Crystal record: Al5NP3As (R3m)

This crystal was modelled from Ga5NP3As (R3m; itself made from GaP by substitution) by replacing Ga by Al.

The geometry is from r2SCAN (our DFT code, 500 eV cutoff) under symmetry constraints. Single-point runs followed with the hybrid HSE06 (our DFT code). Values from PBEsol (our DFT code) follow a separate relaxation.

Computing times, on virtual CPUs of a shared AMD EPYC server
Method | k-points | One run
r2SCAN (our DFT code) | 8×8×8 | 1.8 min on 1 CPU
r2SCAN (VASP) | 8×8×8 | not given
PBEsol (our DFT code) | 8×8×8 | 64 s on 1 CPU
MS0 (VASP) | 8×8×8 | not given
revM06 (VASP) | 4×4×4 | not given
HSE06 (our DFT code) | 4×4×4 | 86 s on 1 CPU
One run is the wall time to compute the 10-atom cell from scratch, at fixed geometry with those k-points, plus any analysis of its bands, orbitals and charges, which differs between methods. Semilocal runs correct the energies, forces and stresses of HSE06 (our DFT code) for a coarse k-mesh, and a single run's time leaves them out.

A machine-learned potential finds that this structure, once disturbed, distorts and gains at least 58 meV per atom. The formation energy's elemental references include orthorhombic P. The HSE06 k-mesh is coarse, which can put its gap about 0.1 eV off.

Property | r2SCAN | HSE06 | PBEsol
Band gap (eV) | 0.41 | 0.71 | 0.00
Formation energy (eV/atom) | −0.657 | n/a | −0.505
Volume per atom (Å³) | 18.83 | n/a | 18.76
Bulk modulus (GPa) | n/a | n/a | 91

In r2SCAN the gap is direct; the valence edge is mainly As p. revM06 typically makes a semiconductor's gap 1.3 eV too wide. The hybrid revM06 in the program VASP disagrees on the band gap, giving 2.19 eV.

At 0 K, PBEsol finds no imaginary vibration at the zone centre.

The crystal is trigonal (R3m). Its primitive cell in fractional coordinates:
a, b, c = 3.758, 3.758, 15.549 Å; α, β, γ = 96.94°, 90°, 60°
N 0.3498 0.3005 0.9507
P 0.9551 0.0898 0.1347
P 0.5523 0.8953 0.343
P 0.1494 0.7011 0.5517
Al 0.0059 0.9881 0.9822
Al 0.6035 0.793 0.1895
Al 0.2006 0.5988 0.3982
Al 0.7978 0.4045 0.6067
Al 0.3905 0.219 0.8284
As 0.745 0.5099 0.7649